Computed properties of LaInGaSn (Pmmm)

The starting structure is a calculated one from the Alexandria database (agm005214417).

Structure relaxed by r2SCAN in our DFT code. Relaxed separately: PBEsol (our DFT code).

Computing times, on virtual CPUs of a shared AMD EPYC server
Method | k-points | One run
r2SCAN (our DFT code) | 9×8×8 | 50 s on 1 CPU
r2SCAN (VASP) | 9×8×8 | not given
PBEsol (our DFT code) | 9×8×8 | 40 s on 1 CPU
SCAN+rVV10 (VASP) | 9×8×8 | not given
r2SCAN+SOC (our DFT code) | 9×8×8 | 70 s on 2 CPUs
HSE06 (our DFT code) | 7×7×7 | 41 s on 4 CPUs
HISS+SOC (our DFT code) | 7×7×7 | 3 min on 12 CPUs
One run is the wall time to compute the 4-atom cell from scratch, at fixed geometry with those k-points, plus any analysis of its bands, orbitals and charges, which differs between methods.

The plasma energy is the unscreened one, from the bands' slopes on the Fermi surface, which was sampled on a fine grid of its own, and not on the k-mesh. It is not the plasmon's energy, which is shifted by transitions between bands. Among metals that have been measured, Drude fits to optical data mostly come within 10% of such values for simple and noble metals. They are up to about 40% lower for transition metals and their compounds, and lower still for strongly correlated ones. The mean over directions is a root mean square. The product ρλ of resistivity and mean free path follows from the Fermi surface alone, which was sampled on a fine grid of its own, and not on the k-mesh. It assumes one mean free path λ for all electrons, and gives neither ρ nor λ by itself. The smaller it is, the less resistivity a thin film's or wire's surfaces add. As a guide to real films it is rough: among metals that have been measured, fits to resistivity against thickness match it for some, and are larger for most, at times tenfold. The mean over directions is a harmonic one.

Orthorhombic, Pmmm (No. 47), with a = 4.515 Å, b = 4.629 Å, c = 4.901 Å
Ga 1f (1/2, 1/2, 0)
In 1g (0, 1/2, 1/2)
Sn 1d (1/2, 0, 1/2)
La 1a (0, 0, 0)

Property | Method and value
Formation energy (eV/atom) | r2SCAN gives −0.557, PBEsol gives −0.569
Volume per atom (Å³) | r2SCAN gives 25.61, PBEsol gives 24.58
Drude plasma energy (mean over directions), in eV | r2SCAN gives 5.96, PBEsol gives 5.90
Resistivity times mean free path, ρλ (mean over directions), in 10⁻¹⁶ Ω m² | r2SCAN gives 13.4, PBEsol gives 13.1

It has no band gap in r2SCAN. It has none in HSE06 or HISS+SOC either.

At 0 K, the machine-learned potential PET-OMAD-S finds it unstable, with imaginary vibration in a supercell of 64 atoms (down to 41i cm⁻¹).